Crystal record: Y2Al3GaN6 (P1)

This crystal was modelled from YAl2N3 (Cmc21) by replacing 25% of the Al by Ga in an ordered pattern.

How was it computed?
The geometry is from PBEsol (VASP, 520 eV cutoff). Single-point runs followed with r2SCAN+rVV10 (VASP). Values from the machine-learned potential PET-OMat-S follow a separate relaxation.

Computing times, on virtual CPUs of a shared server
Method | k-points | One run
PBEsol (VASP) | 5×5×5 | 3.2 min on 2 CPUs
r2SCAN+rVV10 (VASP) | 5×5×5 | 11 min on 2 CPUs
PET-OMat-S | n/a | under 1 s on 1 CPU
One run is the wall time to compute the 12-atom cell from scratch, at fixed geometry with those k-points, plus any analysis of its bands, orbitals and charges, which differs between methods.

Where are the atoms?
Triclinic, P1 (No. 1), with a = 5.134 Å, b = 5.776 Å, c = 5.838 Å, α = 60.4°, β = 90.0°, γ = 90.0°
N (0.866, 0.669, 0.385), (0.855, 0.055, 0.615), (0.353, 0.325, 0.621), (0.354, 0.954, 0.384), (0.930, 0.292, 0.001), (0.429, 0.705, 0.992)
Ga (0.489, 0.660, 0.350)
Al (0.490, 0.010, 0.650), (0.989, 0.339, 0.652), (0.989, 0.993, 0.350)
Y (0.466, 0.308, 0.000), (0.965, 0.691, 0.999)

Y has 4 N at 2.24 to 2.38 Å; Al has 4 N at 1.87 to 1.94 Å; Ga has 4 N at 1.93 to 2.00 Å.

What does the calculation predict?
Property | Method and value
Band gap (eV) | PBEsol gives 2.23, r2SCAN+rVV10 gives 2.72
Formation energy (eV/atom) | PBEsol gives −1.384, PET-OMat-S gives −1.320
Volume per atom (Å³) | PBEsol gives 12.54, PET-OMat-S gives 12.84
Bulk modulus (GPa) | PET-OMat-S gives 159
Harmonic-mean electron mass (m_e) | PBEsol gives 0.598
Harmonic-mean hole mass (m_e) | PBEsol gives 1.25

In PBEsol the gap is indirect; the valence edge is mainly N p; the conduction edge is mainly Y d.

What is known of its stability?
At 0 K, PET-OMat-S finds no imaginary vibration in a supercell of 24 atoms.